Relaxed structures: MgAl

Films of MgAl with (10-10) faces were cut to different thicknesses. Each has the bulk's composition, and bare surfaces. Indices refer to the conventional cell of the ordered crystal (R-3m). On the cubic axes of the simpler crystal in which Mg and Al aren't told apart, (10-10) is of the type {211}. The in-plane lattice was held at the bulk's, and all atoms relaxed.

The (10-10) surface of MgAl (R-3m), 3.5 Å film, relaxed in PBEsol (VASP):
8
Lattice="3.0353 0 0 0 14.399 0 0 0 15.6286" pbc="T T F"
Mg 1.518 4.626 6.498
Al 1.518 11.782 6.644
Mg 0 9.481 7.501
Al 0 2.489 7.643
Al 1.518 7.11 7.986
Mg 1.518 0.119 8.127
Al 0 12.216 8.985
Mg 0 4.973 9.131

The (10-10) surface of MgAl (R-3m), 7.0 Å film, relaxed in PBEsol (VASP):
16
Lattice="3.0353 0 0 0 14.399 0 0 0 19.1335" pbc="T T F"
Mg 1.518 4.71 6.636
Mg 0 9.069 6.968
Al 1.518 11.537 7.083
Al 0 2.381 7.491
Mg 1.518 14.339 7.994
Al 1.518 7.001 8.403
Al 0 12.163 9.303
Mg 0 4.691 9.428
Mg 1.518 9.708 9.706
Al 1.518 2.236 9.831
Al 0 7.398 10.73
Mg 0 0.06 11.14
Al 1.518 12.018 11.642
Al 0 2.862 12.05
Mg 1.518 5.33 12.166
Mg 0 9.689 12.498

The (10-10) surface of MgAl (R-3m), 10.5 Å film, relaxed in PBEsol (VASP):
24
Lattice="3.0353 0 0 0 14.399 0 0 0 22.6384" pbc="T T F"
Mg 1.518 4.624 6.646
Al 1.518 11.461 7.12
Mg 0 9.069 7.165
Al 0 2.291 7.751
Mg 1.518 14.244 7.894
Al 1.518 6.997 8.465
Mg 0 4.747 9.304
Al 0 12.008 9.338
Mg 1.518 9.581 9.947
Al 1.518 2.443 10.122
Mg 0 0.046 10.684
Al 0 7.221 10.903
Al 1.518 11.978 11.736
Mg 1.518 4.753 11.954
Al 0 2.357 12.516
Mg 0 9.618 12.692
Mg 1.518 0.053 13.334
Al 1.518 7.191 13.3
Al 0 12.202 14.173
Mg 0 4.955 14.744
Al 1.518 2.509 14.887
Al 0 7.737 15.518
Mg 1.518 10.13 15.474
Mg 0 0.176 15.993

The (10-10) surface of MgAl (R-3m), 14.0 Å film, relaxed in PBEsol (VASP):
32
Lattice="3.0353 0 0 0 14.399 0 0 0 26.1432" pbc="T T F"
Mg 1.518 4.54 6.508
Mg 0 8.942 6.907
Al 1.518 11.365 7.206
Al 0 2.207 7.701
Mg 1.518 14.178 8.057
Al 1.518 6.933 8.347
Mg 0 4.669 9.185
Al 0 12.002 9.447
Mg 1.518 9.533 9.773
Al 1.518 2.373 10.148
Al 0 7.186 10.809
Mg 0 0.016 10.902
Mg 1.518 4.798 11.775
Al 1.518 12.003 11.842
Mg 0 9.576 12.51
Al 0 2.387 12.698
Al 1.518 7.212 13.445
Mg 1.518 0.023 13.633
Al 0 11.995 14.302
Mg 0 4.801 14.368
Mg 1.518 9.583 15.241
Al 1.518 2.413 15.334
Al 0 7.227 15.995
Mg 0 0.067 16.37
Al 1.518 11.996 16.696
Mg 1.518 4.93 16.959
Al 0 2.666 17.796
Mg 0 9.82 18.086
Al 1.518 7.392 18.442
Al 0 12.633 18.937
Mg 1.518 0.657 19.236
Mg 0 5.059 19.635
